Computed properties of Sc2InSe (R3m)

The starting structure is a calculated one from the Alexandria database (agm005111295).

The geometry is from PBEsol (our DFT code, 420 eV cutoff) under symmetry constraints. Values from the hybrid HSE06 (our DFT code) follow a separate relaxation.

Computing times, on virtual CPUs of a shared AMD EPYC server
Method | k-points | One run
PBEsol (our DFT code) | 12×12×12 | 54 s on 1 CPU
r2SCAN (our DFT code) | 12×12×12 | 97 s on 1 CPU
mBEEF (VASP) | 12×12×12 | not given
HSE06 (our DFT code) | 10×10×10 | 53 s on 8 CPUs
One run is the wall time to compute the 4-atom cell from scratch, at fixed geometry with those k-points, plus any analysis of its bands, orbitals and charges, which differs between methods.

The plasma energy is the unscreened one, from the bands' slopes on the Fermi surface, which was sampled on a fine grid of its own, and not on the k-mesh. It is not the plasmon's energy, which is shifted by transitions between bands. Among metals that have been measured, Drude fits to optical data mostly come within 10% of such values for simple and noble metals. They are up to about 40% lower for transition metals and their compounds, and lower still for strongly correlated ones. The mean over directions is a root mean square. The resistivity is only the part that phonons cause in a perfect, ordered crystal, by the Boltzmann equation with harmonic phonons and no thermal expansion. In tests, half of 74 compounds measured 1.1 to 2 times r2SCAN's value, or 1.2 to 2.1 times PBEsol's, in part from their defects. A quarter measured more, carbides often several times as much, and a few about a third less than was computed. The mean over directions is the inverse of the mean conductivity, and is near a polycrystal's value. HSE06 tends to make a metal's bands too wide and its moments too large, so a GGA is often nearer to measurement.

{"space_group": "R3m (No. 160, hexagonal axes)", "abc_angstrom": [3.599, 3.599, 23.326], "angles": [90, 90, 120], "sites": [["Sc", "3a", 0, 0, 0.9996], ["Sc", "3a", 0, 0, 0.1946], ["Se", "3a", 0, 0, 0.598], ["In", "3a", 0, 0, 0.4301]]}

At 0 K, PBEsol finds no imaginary vibration in a supercell of 256 atoms, though r2SCAN in our DFT code finds an imaginary vibration in a supercell of 256 atoms, which may only come from too few k-points.

Method | Formation energy (eV/atom) | Volume per atom (Å³) | Resistivity from phonons at 300 K (mean over directions), in μΩ cm | Drude plasma energy (mean over directions), in eV
PBEsol | −1.014 | 21.81 | 48.9 | 3.27
HSE06 | −1.071 | 22.43 | n/a | n/a

It has no band gap in PBEsol, and the states at the Fermi level are mainly Sc d. It has none in HSE06 either.